Crystal record: Zr5TaC2N4 (P-6m2)

The starting structure is that of ZrN (P6_3/mmc), with 1/3 of the N replaced by C and 1/6 of the Zr replaced by Ta in one ordered arrangement.

Our DFT code relaxed the cell in r2SCAN, with our DFT code's soft PAW datasets, plane waves to 500 eV, Gaussian smearing of 0.1 eV. A copy was also relaxed with PBEsol (our DFT code).

Computing times, on virtual CPUs of a shared AMD EPYC server
Method | k-points | One run
r2SCAN (our DFT code) | 11×11×2 | 82 s on 1 CPU
PBEsol (our DFT code) | 11×11×2 | 48 s on 1 CPU
OFR2 (VASP) | 11×11×2 | not given
r2SCAN+SOC (our DFT code) | 11×11×2 | 2.4 min on 1 CPU
HSE06 (our DFT code) | 10×10×2 | 68 s on 4 CPUs
One run is the wall time to compute the 12-atom cell from scratch, at fixed geometry with those k-points, plus any analysis of its bands, orbitals and charges, which differs between methods.

The formation energy's elemental references include diamond-cubic C. The resistivity is only the part that phonons cause in a perfect, ordered crystal, by the Boltzmann equation with harmonic phonons and no thermal expansion. In tests, half of 74 compounds measured 1.1 to 2 times r2SCAN's value, or 1.2 to 2.1 times PBEsol's, in part from their defects. A quarter measured more, carbides often several times as much, and a few about a third less than was computed. Spin-orbit coupling is left out, and can matter with Ta: in tests with Ta, W, Re, Ir and Pt, leaving it out put the resistivity 4 to 36% low. The mean over directions is the inverse of the mean conductivity, and is near a polycrystal's value.

data_Zr5TaC2N4
_symmetry_space_group_name_H-M 'P-6m2'
_symmetry_Int_Tables_number 187
_cell_length_a 3.178
_cell_length_b 3.178
_cell_length_c 16.597
_cell_angle_alpha 90
_cell_angle_beta 90
_cell_angle_gamma 120
loop_
_atom_site_label
_atom_site_fract_x
_atom_site_fract_y
_atom_site_fract_z
C1 0 0 0.2522
N1 0 0 0.0817
N2 0 0 0.4232
Zr1 0.3333 0.6667 0
Zr2 0.6667 0.3333 0.1678
Zr3 0.3333 0.6667 0.3315
Ta1 0.6667 0.3333 0.5

Formation energy (eV/atom): r2SCAN gives −1.443, PBEsol gives −1.406
Volume per atom (Å³): r2SCAN gives 12.10, PBEsol gives 11.83
Resistivity from phonons at 300 K (mean over directions), in μΩ cm: r2SCAN gives 26.6, PBEsol gives 24.1
Bulk modulus (GPa): PBEsol gives 263

It has no band gap in r2SCAN, and the states at the Fermi level are mainly Zr d. It has none in HSE06 either.

At 0 K, r2SCAN finds no imaginary vibration in a supercell of 600 atoms.